Monoclinic LaAg2AlO4 from first principles

This crystal was modelled from LaCu2AlO4 (C2/m; itself made from CuAlO2 by substitution) by replacing Cu by Ag.

How was it computed?
We optimised the atoms and lattice with plane-wave HSE06 in VASP, keeping the symmetry. For comparison we relaxed it with r2SCAN (VASP) and the machine-learned potential MACE-MPA-0+D3(BJ).

Computing times, on virtual CPUs of a shared AMD EPYC server
Method | k-points | One run
HSE06 (VASP) | 5×3×5 | 32 min on 16 CPUs
r2SCAN (VASP) | 8×5×8 | 2.7 min on 12 CPUs
revTPSS (VASP) | 8×5×8 | 14 min on 2 CPUs
G0W0@PBE (VASP) | 4×3×4 | 26 min on 16 CPUs
evGW@r2SCAN (VASP) | 4×2×4 | 30 min on 16 CPUs
MACE-MPA-0+D3(BJ) | n/a | under 1 s on 1 CPU
One run is the wall time to compute the 8-atom cell from scratch, at fixed geometry with those k-points, plus any analysis of its bands, orbitals and charges, which differs between methods. Semilocal runs correct the energies, forces and stresses of HSE06 (VASP) for a coarse k-mesh, and a single run's time leaves them out.

A machine-learned potential finds that this structure, once disturbed, distorts and gains at least 94 meV per atom. The HSE06 k-mesh is coarse, which can put its gap about 0.05 eV off.

What does the calculation predict?
Band gap (eV): HSE06 gives 2.66, r2SCAN gives 1.79
Formation energy (eV/atom): HSE06 gives −1.987, r2SCAN gives −2.124, MACE-MPA-0+D3(BJ) gives −2.057
Volume per atom (Å³): HSE06 gives 15.01, r2SCAN gives 14.91, MACE-MPA-0+D3(BJ) gives 14.79
Bulk modulus (GPa): MACE-MPA-0+D3(BJ) gives 113
Harmonic-mean electron mass (m_e): r2SCAN gives 0.458

In HSE06 the gap is indirect. evGW@r2SCAN tends to overestimate gaps. The self-consistent evGW@r2SCAN in the program VASP gives a band gap of 3.17 eV.

What is known of its stability?
At 0 K, MACE-MPA-0+D3(BJ) finds it unstable, with imaginary vibration in a supercell of 16 atoms (down to 45i cm⁻¹).

Where are the atoms?
Monoclinic, C2/m (No. 12), with a = 12.294 Å, b = 3.332 Å, c = 5.905 Å, β = 96.7°
O 4i (0.0811, 0, 0.252), 4i (0.4189, 0, 0.350)
Al 2c (0, 0, 1/2)
Ag 4i (0.2508, 0, 0.292)
La 2b (0, 1/2, 0)